RuCo3NiSi10 (Cm)

The starting structure is that of CoSi2 (Fm-3m), with 1/5 of the Co replaced by Ru and 1/5 of the Co replaced by Ni in one ordered arrangement.

r2SCAN: meta-GGA DFT (our DFT code), gave the structure
PBEsol: plane-wave DFT (our DFT code), relaxed for itself

Computing times, on virtual CPUs of a shared Intel Xeon (Granite Rapids) server
Method | k-points | One run
r2SCAN (our DFT code) | 9×9×9 | 2.1 min on 16 CPUs
r2SCAN (VASP) | 9×9×9 | not given
PBEsol (our DFT code) | 9×9×9 | 2 min on 12 CPUs
r2SCAN (our DFT code, second run) | 9×9×9 | 8.8 min on 2 CPUs
One run is the wall time to compute the 15-atom cell from scratch, at fixed geometry with those k-points, plus any analysis of its bands, orbitals and charges, which differs between methods.

A machine-learned potential finds that this structure, once disturbed, distorts and gains at least 6 meV per atom. The properties listed below are for a state with no moment on Co or Ni. The density of states is a broadened average over interpolated bands, and can be 20% or more from the value at the Fermi level itself. The k-mesh alone can make changes of about 3% in the density of states, so its trend here is hardly resolved.

data_RuCo3NiSi10
_symmetry_space_group_name_H-M 'Cm'
_symmetry_Int_Tables_number 8
_cell_length_a 12.623
_cell_length_b 3.767
_cell_length_c 9.362
_cell_angle_alpha 90
_cell_angle_beta 118.53
_cell_angle_gamma 90
loop_
_atom_site_label
_atom_site_fract_x
_atom_site_fract_y
_atom_site_fract_z
Si1 0.7888 0 0.431
Si2 0.6002 0 0.1527
Si3 0.6063 0 0.6499
Si4 0.3959 0 0.3379
Si5 0.4064 0 0.8636
Si6 0.1915 0 0.5426
Si7 0.1988 0 0.0513
Si8 0.0094 0 0.7672
Si9 0.9978 0 0.2502
Si10 0.8046 0 0.953
Co1 0.0028 0 0.0073
Co2 0.7966 0 0.1911
Co3 0.5955 0 0.3976
Ni1 0.205 0 0.8031
Ru1 0.4004 0 0.6015

Property | Method and value
Formation energy (eV/atom) | r2SCAN gives −0.389, PBEsol gives −0.520
Volume per atom (Å³) | r2SCAN gives 13.04, PBEsol gives 13.01
Density of states within 0.4 eV of E_F (states/eV per atom) | r2SCAN gives 0.32, PBEsol gives 0.35

It has no band gap in r2SCAN.

At 0 K, the machine-learned potential PET-OMat-S finds it unstable, with imaginary vibration in a supercell of 60 atoms (down to 96i cm⁻¹).